Relaxed structures: NbWTe4

Sheets with different numbers of (100) layers were taken from layered NbWTe4, stacked as in the bulk. Indices refer to the conventional cell of the ordered crystal (Cm). On the hexagonal axes of the simpler crystal in which Nb and W aren't told apart, (100) is of the type {0001}. Each sheet stands free in vacuum, and its atoms and in-plane lattice relaxed.

NbWTe4 (Cm), relaxed in LDA (SIESTA):
{"group": "Cm", "cell": {"a": 13.565, "b": 3.589, "c": 6.195, "beta": 98.85}, "sites": [["Nb", "2a", 0.4991, 0.5, 0.985], ["Te", "2a", 0.1298, 0, 0.3791], ["Te", "2a", 0.1385, 0.5, 0.8782], ["Te", "2a", 0.3593, 0, 0.7837], ["Te", "2a", 0.368, 0.5, 0.2914], ["W", "2a", 0.4992, 0, 0.5139]]}

A sheet of NbWTe4 (Cm), 1 layer, relaxed in LDA (SIESTA):
6
Lattice="3.5394 0 0 0 6.1387 0 0 0 16.7557" pbc="T T F"
Te 0 2.077 6.456
Te 1.77 5.118 6.604
Nb 1.77 1.142 8.38
W 0 3.999 8.38
Te 1.77 5.118 10.156
Te 0 2.077 10.303

A sheet of NbWTe4 (Cm), 2 layers, relaxed in LDA (SIESTA):
12
Lattice="3.5623 0 0 0 6.1658 0 0 0 23.4278" pbc="T T F"
Te 0 2.08 6.436
Te 1.781 5.122 6.58
Nb 1.781 1.13 8.348
W 0 4.013 8.363
Te 1.781 5.133 10.111
Te 0 2.066 10.235
Te 1.781 3.135 13.192
Te 0 0.035 13.325
Nb 0 2.202 15.085
W 1.781 5.075 15.069
Te 0 0.025 16.848
Te 1.781 3.148 16.997
